Relaxed structures: La6Al2O

One point defect at a time was put into La6Al2O: O vacancy; La vacancy; La interstitial. The perfect cell has 36 atoms. Its lattice was held, and the atoms relaxed.

La6Al2O (Fm-3m), relaxed in r2SCAN:
{"group": "Fm-3m", "cell": {"a": 10.118}, "sites": [["Al", "8c", 0.25, 0.25, 0.25], ["La", "24e", 0, 0, 0.2482], ["O", "4a", 0, 0, 0]]}

A neutral O vacancy in La6Al2O (Fm-3m), 36-atom cell, relaxed in r2SCAN:
{"group": "Pm-3m", "cell": {"a": 10.118}, "sites": [["Al", "8g", 0.2506, 0.2506, 0.2506], ["La", "6e", 0, 0, 0.2391], ["La", "6f", 0.2463, 0.5, 0.5], ["La", "12h", 0, 0.2485, 0.5], ["O", "3c", 0, 0.5, 0.5]]}

A neutral O vacancy in La6Al2O (Fm-3m), 36-atom cell, relaxed in PBEsol:
{"group": "Pm-3m", "cell": {"a": 9.927}, "sites": [["Al", "8g", 0.25, 0.25, 0.25], ["La", "6e", 0, 0, 0.2419], ["La", "6f", 0.2489, 0.5, 0.5], ["La", "12h", 0, 0.2485, 0.5], ["O", "3c", 0, 0.5, 0.5]]}

A neutral La vacancy in La6Al2O (Fm-3m), 36-atom cell, relaxed in r2SCAN:
{"group": "P4mm", "cell": {"a": 10.118, "c": 10.118}, "sites": [["Al", "4d", 0.2399, 0.2399, 0.2509], ["Al", "4d", 0.2535, 0.2535, 0.7493], ["La", "1a", 0, 0, 0.2477], ["La", "1a", 0, 0, 0.7499], ["La", "1b", 0.5, 0.5, 0.7505], ["La", "2c", 0, 0.5, 0.2523], ["La", "2c", 0, 0.5, 0.7501], ["La", "4e", 0, 0.2487, 0.9876], ["La", "4e", 0, 0.2534, 0.4985], ["La", "4f", 0.253, 0.5, 0.4745], ["La", "4f", 0.2602, 0.5, 0.0338], ["O", "1a", 0, 0, 0.0073], ["O", "1b", 0.5, 0.5, 0.9926], ["O", "2c", 0, 0.5, 0.51]]}

A neutral La vacancy in La6Al2O (Fm-3m), 36-atom cell, relaxed in PBEsol:
{"group": "P4mm", "cell": {"a": 9.927, "c": 9.927}, "sites": [["Al", "4d", 0.239, 0.239, 0.2501], ["Al", "4d", 0.2552, 0.2552, 0.7481], ["La", "1a", 0, 0, 0.2508], ["La", "1a", 0, 0, 0.7499], ["La", "1b", 0.5, 0.5, 0.7486], ["La", "2c", 0, 0.5, 0.2527], ["La", "2c", 0, 0.5, 0.7519], ["La", "4e", 0, 0.2493, 0.9875], ["La", "4e", 0, 0.2508, 0.5004], ["La", "4f", 0.2526, 0.5, 0.4752], ["La", "4f", 0.2594, 0.5, 0.0321], ["O", "1a", 0, 0, 0.0077], ["O", "1b", 0.5, 0.5, 0.9927], ["O", "2c", 0, 0.5, 0.5095]]}

A neutral La interstitial in La6Al2O (Fm-3m), 36-atom cell, relaxed in r2SCAN:
37
Lattice="0 0 10.1183 10.1183 0 0 0 10.1183 0" pbc="T T T"
La 2.569 0.042 0.042
La 10.003 2.563 0.02
O 5.023 4.957 0.018
O 0.007 0.092 0.092
La 5.28 2.471 0.329
La 4.899 7.552 0.379
La 2.59 5.035 0.584
Al 2.472 2.366 2.366
Al 7.721 2.387 2.387
La 5.28 0.329 2.471
La 5.677 4.962 2.535
La 9.574 5.113 2.525
Al 2.328 7.711 2.47
Al 7.567 7.693 2.512
La 10.003 0.02 2.563
La 2.513 4.588 4.588
La 4.491 7.681 4.754
O 0.096 4.901 4.901
O 5.023 0.018 4.957
La 2.59 0.584 5.035
La 5.677 2.535 4.962
La 9.574 2.525 5.113
La 0.509 7.508 5.079
La 7.473 9.552 5.274
La 7.658 5.496 5.496
La 0.509 5.079 7.508
La 8.647 7.536 7.536
La 4.899 0.379 7.552
Al 5.747 7.562 7.562
La 0.388 10.113 7.625
Al 2.328 2.47 7.711
Al 7.567 2.512 7.693
La 4.491 4.754 7.681
Al 2.865 7.706 7.706
La 7.473 5.274 9.552
La 7.703 9.791 9.791
La 0.388 7.625 10.113

A neutral La interstitial in La6Al2O (Fm-3m), 36-atom cell, relaxed in PBEsol:
37
Lattice="0 0 9.927 9.927 0 0 0 9.927 0" pbc="T T T"
O 4.975 4.891 0.041
O 0.013 0.085 0.085
La 2.512 0.087 0.087
La 5.229 2.406 0.296
La 2.518 4.833 0.259
La 4.758 7.375 0.407
La 5.229 0.296 2.406
Al 2.447 2.475 2.475
Al 7.6 2.454 2.454
La 5.265 4.674 2.542
La 9.667 4.997 2.474
Al 2.289 7.463 2.471
Al 7.46 7.457 2.489
La 9.734 9.891 2.493
La 4.695 7.52 4.562
La 5.265 2.542 4.674
La 2.518 0.259 4.833
La 2.511 4.842 4.842
O 4.975 0.041 4.891
O 0.018 4.869 4.869
La 9.667 2.474 4.997
La 0.366 7.413 4.982
La 7.387 9.632 5.237
La 7.491 5.305 5.305
La 4.758 0.407 7.375
La 0.366 4.982 7.413
Al 5.539 7.437 7.437
La 8.352 7.441 7.441
Al 2.289 2.471 7.463
Al 7.46 2.489 7.457
La 4.695 4.562 7.52
Al 2.775 7.45 7.45
La 0.377 9.892 7.466
La 7.387 5.237 9.632
La 7.508 9.595 9.595
La 9.734 2.493 9.891
La 0.377 7.466 9.892
